Computed properties of Pd3Ir (P63/mmc)

Pd3Ir was built from Mn3Co (P63/mmc) by replacing Mn by Pd, then replacing Co by Ir.

VASP relaxed the cell in r2SCAN, with PBE PAW potentials (Pd, Ir), a 450 eV cutoff, Gaussian smearing of 0.1 eV. A copy was also relaxed with PBEsol (GPAW) and the machine-learned potential PET-OMat-S.

Computing times, on virtual CPUs of a shared AMD EPYC server
Method | k-points | One run
r2SCAN (VASP) | 8×8×8 | not given
r2SCAN (GPAW) | 8×8×8 | 10 min on 8 CPUs
PBEsol (GPAW) | 8×8×8 | 2.9 min on 8 CPUs
LAK (VASP) | 8×8×8 | not given
r2SCAN-L (VASP) | 8×8×8 | not given
PET-OMat-S | n/a | under 1 s on 1 CPU
One run is the wall time to compute the 8-atom cell from scratch, at fixed geometry with those k-points, plus any analysis of its bands, orbitals and charges, which differs between methods.

The density of states is a broadened average over interpolated bands, and can be 20% or more from the value at the Fermi level itself.

data_Pd3Ir
_symmetry_space_group_name_H-M 'P63/mmc'
_symmetry_Int_Tables_number 194
_cell_length_a 5.493
_cell_length_b 5.493
_cell_length_c 4.528
_cell_angle_alpha 90
_cell_angle_beta 90
_cell_angle_gamma 120
loop_
_atom_site_label
_atom_site_fract_x
_atom_site_fract_y
_atom_site_fract_z
Pd1 0.3368 0.1684 0.25
Ir1 0.3333 0.6667 0.25

Formation energy (eV/atom): r2SCAN gives 0.198, PBEsol gives 0.189, PET-OMat-S gives 0.165
Volume per atom (Å³): r2SCAN gives 14.79, PBEsol gives 14.46, PET-OMat-S gives 15.08
Bulk modulus (GPa): PET-OMat-S gives 202
Density of states at E_F (states/eV per atom): r2SCAN gives 1.76, PBEsol gives 1.80

It has no band gap in r2SCAN, and the states at the Fermi level are mainly Pd d and Ir d.

At 0 K, PET-OMat-S finds no imaginary vibration in a supercell of 64 atoms. In r2SCAN it is unstable against its elements.